Computed properties of Mn2PdSSe2 (P3m1)

This crystal was derived from Mn2NiSSe2 (P3m1; itself made from MnSe by substitution) by replacing Ni by Pd.

Structure relaxed by PBEsol in the program Quantum ESPRESSO. Also run on that structure: r2SCAN (VASP) and LDA (VASP).

Computing times, on virtual CPUs of a shared server
Method | k-points | One run
PBEsol (Quantum ESPRESSO) | 12×12×4 | 2.3 min on 8 CPUs
LDA (VASP) | 12×12×4 | not given
r2SCAN (VASP) | 12×12×4 | not given
One run is the wall time to compute the 6-atom cell from scratch, at fixed geometry with those k-points, plus any analysis of its bands, orbitals and charges, which differs between methods.

The density of states is a broadened average over interpolated bands, and can be 20% or more from the value at the Fermi level itself. The formation energy's elemental references include antiferromagnetic fcc Mn and the S8 molecule. The spins were started parallel, and another order may lie lower.

data_Mn2PdSSe2
_symmetry_space_group_name_H-M 'P3m1'
_symmetry_Int_Tables_number 156
_cell_length_a 3.669
_cell_length_b 3.669
_cell_length_c 8.79
_cell_angle_alpha 90
_cell_angle_beta 90
_cell_angle_gamma 120
loop_
_atom_site_label
_atom_site_fract_x
_atom_site_fract_y
_atom_site_fract_z
S1 0 0 0.4923
Mn1 0 0 0
Mn2 0.3333 0.6667 0.3632
Pd1 0.6667 0.3333 0.6384
Se1 0.3333 0.6667 0.8349
Se2 0.6667 0.3333 0.1712

Formation energy (eV/atom): PBEsol gives −0.313
Spin moment per atom (μB): PBEsol gives 1.33, r2SCAN gives 1.33, LDA gives 1.30
Volume per atom (Å³): PBEsol gives 17.08
Density of states at E_F (states/eV per atom): PBEsol gives 0.34, r2SCAN gives 0.23, LDA gives 0.51

It has no band gap in PBEsol. The machine-learned potential MACE-MPA-0 has no result, as it relaxes the parent to another structure.